Relaxed structures: AlB4N5

Hydrostatic pressure was applied to AlB4N5. The atoms and the lattice relaxed at each pressure.

AlB4N5 (Imm2), relaxed in OFR2 (VASP):
{"group": "Imm2", "cell": {"a": 2.667, "b": 13.457, "c": 3.787}, "sites": [["Al", "2a", 0, 0, 0.0013], ["B", "4d", 0, 0.2042, 0.9908], ["B", "4d", 0, 0.3935, 0.0021], ["N", "2b", 0, 0.5, 0.8175], ["N", "4d", 0, 0.1141, 0.7344], ["N", "4d", 0, 0.3, 0.7383]]}

AlB4N5 (Imm2), relaxed in WC (SIESTA):
{"group": "Imm2", "cell": {"a": 2.657, "b": 13.428, "c": 3.775}, "sites": [["Al", "2a", 0, 0, 0.9995], ["B", "4d", 0, 0.2044, 0.0087], ["B", "4d", 0, 0.3933, 0.9979], ["N", "2b", 0, 0.5, 0.1807], ["N", "4d", 0, 0.1145, 0.2662], ["N", "4d", 0, 0.3, 0.2621]]}

AlB4N5 (Imm2), at 3 GPa, relaxed in r2SCAN (VASP):
{"group": "Imm2", "cell": {"a": 2.649, "b": 13.364, "c": 3.759}, "sites": [["Al", "2a", 0, 0, 0.9988], ["B", "4d", 0, 0.2041, 0.0095], ["B", "4d", 0, 0.3935, 0.9978], ["N", "2b", 0, 0.5, 0.1827], ["N", "4d", 0, 0.1141, 0.2655], ["N", "4d", 0, 0.3, 0.2615]]}

AlB4N5 (Imm2), at 3 GPa, relaxed in PBEsol (VASP):
{"group": "Imm2", "cell": {"a": 2.642, "b": 13.363, "c": 3.754}, "sites": [["Al", "2a", 0, 0, 0.0001], ["B", "4d", 0, 0.2044, 0.0088], ["B", "4d", 0, 0.3933, 0.9979], ["N", "2b", 0, 0.5, 0.1794], ["N", "4d", 0, 0.1148, 0.2664], ["N", "4d", 0, 0.3001, 0.2622]]}

AlB4N5 (Imm2), at 3 GPa, relaxed in OFR2 (VASP):
{"group": "Imm2", "cell": {"a": 2.658, "b": 13.419, "c": 3.775}, "sites": [["Al", "2a", 0, 0, 0.0009], ["B", "4d", 0, 0.2042, 0.991], ["B", "4d", 0, 0.3935, 0.002], ["N", "2b", 0, 0.5, 0.8178], ["N", "4d", 0, 0.1142, 0.7343], ["N", "4d", 0, 0.3, 0.7382]]}

AlB4N5 (Imm2), at 6 GPa, relaxed in r2SCAN (VASP):
{"group": "Imm2", "cell": {"a": 2.641, "b": 13.33, "c": 3.748}, "sites": [["Al", "2a", 0, 0, 0.9992], ["B", "4d", 0, 0.2042, 0.0092], ["B", "4d", 0, 0.3935, 0.9978], ["N", "2b", 0, 0.5, 0.1825], ["N", "4d", 0, 0.1141, 0.2655], ["N", "4d", 0, 0.3, 0.2616]]}

AlB4N5 (Imm2), at 6 GPa, relaxed in PBEsol (VASP):
{"group": "Imm2", "cell": {"a": 2.634, "b": 13.329, "c": 3.743}, "sites": [["Al", "2a", 0, 0, 0.0006], ["B", "4d", 0, 0.2045, 0.0086], ["B", "4d", 0, 0.3933, 0.9979], ["N", "2b", 0, 0.5, 0.1791], ["N", "4d", 0, 0.1148, 0.2665], ["N", "4d", 0, 0.3001, 0.2622]]}

AlB4N5 (Imm2), at 6 GPa, relaxed in OFR2 (VASP):
{"group": "Imm2", "cell": {"a": 2.649, "b": 13.382, "c": 3.763}, "sites": [["Al", "2a", 0, 0, 0.9995], ["B", "4d", 0, 0.2043, 0.0088], ["B", "4d", 0, 0.3934, 0.998], ["N", "2b", 0, 0.5, 0.182], ["N", "4d", 0, 0.1142, 0.2657], ["N", "4d", 0, 0.3, 0.2618]]}

AlB4N5 (Imm2), at 12 GPa, relaxed in r2SCAN (VASP):
{"group": "Imm2", "cell": {"a": 2.626, "b": 13.264, "c": 3.727}, "sites": [["Al", "2a", 0, 0, 0.0001], ["B", "4d", 0, 0.2042, 0.9912], ["B", "4d", 0, 0.3935, 0.0021], ["N", "2b", 0, 0.5, 0.8179], ["N", "4d", 0, 0.1142, 0.7344], ["N", "4d", 0, 0.3001, 0.7383]]}

AlB4N5 (Imm2), at 12 GPa, relaxed in PBEsol (VASP):
{"group": "Imm2", "cell": {"a": 2.619, "b": 13.263, "c": 3.721}, "sites": [["Al", "2a", 0, 0, 0.9986], ["B", "4d", 0, 0.2045, 0.9918], ["B", "4d", 0, 0.3933, 0.002], ["N", "2b", 0, 0.5, 0.8213], ["N", "4d", 0, 0.115, 0.7335], ["N", "4d", 0, 0.3001, 0.7377]]}

AlB4N5 (Imm2), at 12 GPa, relaxed in OFR2 (VASP):
{"group": "Imm2", "cell": {"a": 2.633, "b": 13.313, "c": 3.741}, "sites": [["Al", "2a", 0, 0, 0.0002], ["B", "4d", 0, 0.2043, 0.0084], ["B", "4d", 0, 0.3934, 0.9981], ["N", "2b", 0, 0.5, 0.1815], ["N", "4d", 0, 0.1143, 0.2658], ["N", "4d", 0, 0.3001, 0.2619]]}

AlB4N5 (Imm2), at 12 GPa, relaxed in WC (SIESTA):
{"group": "Imm2", "cell": {"a": 2.626, "b": 13.289, "c": 3.731}, "sites": [["Al", "2a", 0, 0, 0.001], ["B", "4d", 0, 0.2045, 0.0079], ["B", "4d", 0, 0.3933, 0.9981], ["N", "2b", 0, 0.5, 0.18], ["N", "4d", 0, 0.1146, 0.2663], ["N", "4d", 0, 0.3, 0.2621]]}
